Crystal record: ZrVIrSi2 (I-4m2)

This crystal was modelled from ZrVCoSi2 (I-4m2; itself made from Co2ZrSi2 by substitution) by replacing Co by Ir.

Method
Structure relaxed by PBEsol in the program VASP. Relaxed separately: the machine-learned potential SevenNet-0.

Computing times, on virtual CPUs of a shared server
Method | k-points | One run
PBEsol (VASP) | 10×10×10 | 3.8 min on 1 CPU
SevenNet-0 | n/a | under 1 s on 1 CPU
One run is the wall time to compute the 5-atom cell from scratch, at fixed geometry with those k-points, plus any analysis of its bands, orbitals and charges, which differs between methods.

The density of states is a broadened average over interpolated bands, and can be 20% or more from the value at the Fermi level itself. Bulk ZrVIrSi2 was computed with parallel spins. At its relaxed geometry under PBEsol, the lower of two antiparallel starts ends about 40 meV per magnetic atom higher, and no other order was tried.

Properties
Property | PBEsol | SevenNet-0
Formation energy (eV/atom) | −0.726 | −0.780
Spin moment per atom (μB) | 0.43 | n/a
Volume per atom (Å³) | 15.48 | 15.54
Bulk modulus (GPa) | n/a | 176
Density of states at E_F (states/eV per atom) | 0.66 | n/a

It has no band gap in PBEsol.

Stability
At 0 K, SevenNet-0 finds no imaginary vibration in a supercell of 40 atoms.

Structure
The crystal is tetragonal (I-4m2). Its primitive cell in extended XYZ format, in Å:
5
Lattice="-3.9291 0 0 0 3.9291 0 1.9645 -1.9645 -5.0128" pbc="T T T"
Si -1.965 1.965 -1.147
Si 0 0 -3.865
V -1.965 0 -2.506
Ir 0 1.965 -2.506
Zr 0 0 0